Relaxed structures: Sc3SiC

One point defect at a time was put into Sc3SiC: Sc vacancy; O interstitial. The perfect cell has 40 atoms. Its lattice was held, and the atoms relaxed.

Sc3SiC (Pm-3m), relaxed in r2SCAN+D3(BJ):
{"group": "Pm-3m", "cell": {"a": 4.396}, "sites": [["C", "1a", 0, 0, 0], ["Sc", "3d", 0, 0, 0.5], ["Si", "1b", 0.5, 0.5, 0.5]]}

A neutral Sc vacancy in Sc3SiC (Pm-3m), 40-atom cell, relaxed in r2SCAN:
{"group": "P4/mmm", "cell": {"a": 8.837, "c": 8.837}, "sites": [["C", "2g", 0, 0, 0.2561], ["C", "2h", 0.5, 0.5, 0.2512], ["C", "4i", 0, 0.5, 0.2493], ["Sc", "1b", 0, 0, 0.5], ["Sc", "1c", 0.5, 0.5, 0], ["Sc", "1d", 0.5, 0.5, 0.5], ["Sc", "2e", 0, 0.5, 0.5], ["Sc", "2f", 0, 0.5, 0], ["Sc", "8s", 0, 0.2452, 0.232], ["Sc", "8t", 0.2501, 0.5, 0.2502], ["Si", "4j", 0.2582, 0.2582, 0], ["Si", "4k", 0.2508, 0.2508, 0.5]]}

A neutral Sc vacancy in Sc3SiC (Pm-3m), 40-atom cell, relaxed in PBEsol:
{"group": "P4/mmm", "cell": {"a": 8.761, "c": 8.761}, "sites": [["C", "2g", 0, 0, 0.2557], ["C", "2h", 0.5, 0.5, 0.2511], ["C", "4i", 0, 0.5, 0.2495], ["Sc", "1b", 0, 0, 0.5], ["Sc", "1c", 0.5, 0.5, 0], ["Sc", "1d", 0.5, 0.5, 0.5], ["Sc", "2e", 0, 0.5, 0.5], ["Sc", "2f", 0, 0.5, 0], ["Sc", "8s", 0, 0.2456, 0.2325], ["Sc", "8t", 0.2501, 0.5, 0.2501], ["Si", "4j", 0.2585, 0.2585, 0], ["Si", "4k", 0.2504, 0.2504, 0.5]]}

A neutral Sc vacancy in Sc3SiC (Pm-3m), 40-atom cell, relaxed in r2SCAN+D3(BJ):
{"group": "P4/mmm", "cell": {"a": 8.792, "c": 8.792}, "sites": [["C", "2g", 0, 0, 0.2556], ["C", "2h", 0.5, 0.5, 0.2512], ["C", "4i", 0, 0.5, 0.2494], ["Sc", "1b", 0, 0, 0.5], ["Sc", "1c", 0.5, 0.5, 0], ["Sc", "1d", 0.5, 0.5, 0.5], ["Sc", "2e", 0, 0.5, 0.5], ["Sc", "2f", 0, 0.5, 0], ["Sc", "8s", 0, 0.2452, 0.2317], ["Sc", "8t", 0.2501, 0.5, 0.2503], ["Si", "4j", 0.2581, 0.2581, 0], ["Si", "4k", 0.2506, 0.2506, 0.5]]}

A neutral O interstitial in Sc3SiC (Pm-3m), 40-atom cell, relaxed in r2SCAN:
{"group": "P4mm", "cell": {"a": 8.837, "c": 8.837}, "sites": [["C", "4d", 0.2494, 0.2494, 0.2505], ["C", "4d", 0.2513, 0.2513, 0.751], ["O", "1a", 0, 0, 0.1823], ["Sc", "4d", 0.2266, 0.2266, 0.5017], ["Sc", "4d", 0.2749, 0.2749, 0.9996], ["Sc", "4e", 0, 0.2451, 0.2217], ["Sc", "4e", 0, 0.2476, 0.7781], ["Sc", "4f", 0.2481, 0.5, 0.2751], ["Sc", "4f", 0.2494, 0.5, 0.7258], ["Si", "1a", 0, 0, 0.5316], ["Si", "1a", 0, 0, 0.9801], ["Si", "1b", 0.5, 0.5, 0.0014], ["Si", "1b", 0.5, 0.5, 0.4999], ["Si", "2c", 0, 0.5, 0.0028], ["Si", "2c", 0, 0.5, 0.5013]]}

A neutral O interstitial in Sc3SiC (Pm-3m), 40-atom cell, relaxed in PBEsol:
{"group": "P4mm", "cell": {"a": 8.761, "c": 8.761}, "sites": [["C", "4d", 0.2497, 0.2497, 0.2503], ["C", "4d", 0.2509, 0.2509, 0.7509], ["O", "1a", 0, 0, 0.1857], ["Sc", "4d", 0.2306, 0.2306, 0.5014], ["Sc", "4d", 0.2711, 0.2711, 0.9996], ["Sc", "4e", 0, 0.2448, 0.2271], ["Sc", "4e", 0, 0.2479, 0.7735], ["Sc", "4f", 0.2486, 0.5, 0.2703], ["Sc", "4f", 0.2499, 0.5, 0.7309], ["Si", "1a", 0, 0, 0.5285], ["Si", "1a", 0, 0, 0.9797], ["Si", "1b", 0.5, 0.5, 0.0002], ["Si", "1b", 0.5, 0.5, 0.4998], ["Si", "2c", 0, 0.5, 0.0026], ["Si", "2c", 0, 0.5, 0.5013]]}

A neutral O interstitial in Sc3SiC (Pm-3m), 40-atom cell, relaxed in r2SCAN+D3(BJ):
{"group": "P4mm", "cell": {"a": 8.792, "c": 8.792}, "sites": [["C", "4d", 0.2495, 0.2495, 0.2505], ["C", "4d", 0.2513, 0.2513, 0.751], ["O", "1a", 0, 0, 0.183], ["Sc", "4d", 0.2269, 0.2269, 0.5016], ["Sc", "4d", 0.2745, 0.2745, 0.9996], ["Sc", "4e", 0, 0.2455, 0.2225], ["Sc", "4e", 0, 0.2479, 0.7775], ["Sc", "4f", 0.2482, 0.5, 0.2746], ["Sc", "4f", 0.2494, 0.5, 0.7264], ["Si", "1a", 0, 0, 0.531], ["Si", "1a", 0, 0, 0.9803], ["Si", "1b", 0.5, 0.5, 0.0011], ["Si", "1b", 0.5, 0.5, 0.4999], ["Si", "2c", 0, 0.5, 0.0027], ["Si", "2c", 0, 0.5, 0.5011]]}
